Relaxed structures: PtGe

Biaxial strain was applied to PtGe in the (001) plane. Positive strain is tensile. The atoms and the rest of the lattice relaxed, so that the only stress is the imposed one.

PtGe (Pnma), -1.2% biaxial strain in the (001) plane, relaxed in PBEsol (VASP):
{"group": "Pnma", "cell": {"a": 5.671, "b": 3.657, "c": 6.175}, "sites": [["Ge", "4c", 0.1844, 0.25, 0.4141], ["Pt", "4c", 0.0011, 0.25, 0.8091]]}

PtGe (Pnma), -2.4% biaxial strain in the (001) plane, relaxed in PBEsol (VASP):
{"group": "Pnma", "cell": {"a": 5.602, "b": 3.613, "c": 6.261}, "sites": [["Ge", "4c", 0.1839, 0.25, 0.4164], ["Pt", "4c", 0.0012, 0.25, 0.8092]]}

PtGe (Pnma), -3.6% biaxial strain in the (001) plane, relaxed in PBEsol (VASP):
{"group": "Pnma", "cell": {"a": 5.534, "b": 3.569, "c": 6.353}, "sites": [["Ge", "4c", 0.1832, 0.25, 0.4186], ["Pt", "4c", 0.0009, 0.25, 0.8096]]}

PtGe (Pnma), -3.6% biaxial strain in the (001) plane, other dimensions held, relaxed in PBEsol (VASP):
{"group": "Pnma", "cell": {"a": 5.534, "b": 3.569, "c": 6.089}, "sites": [["Ge", "4c", 0.179, 0.25, 0.4159], ["Pt", "4c", 0.0057, 0.25, 0.8122]]}
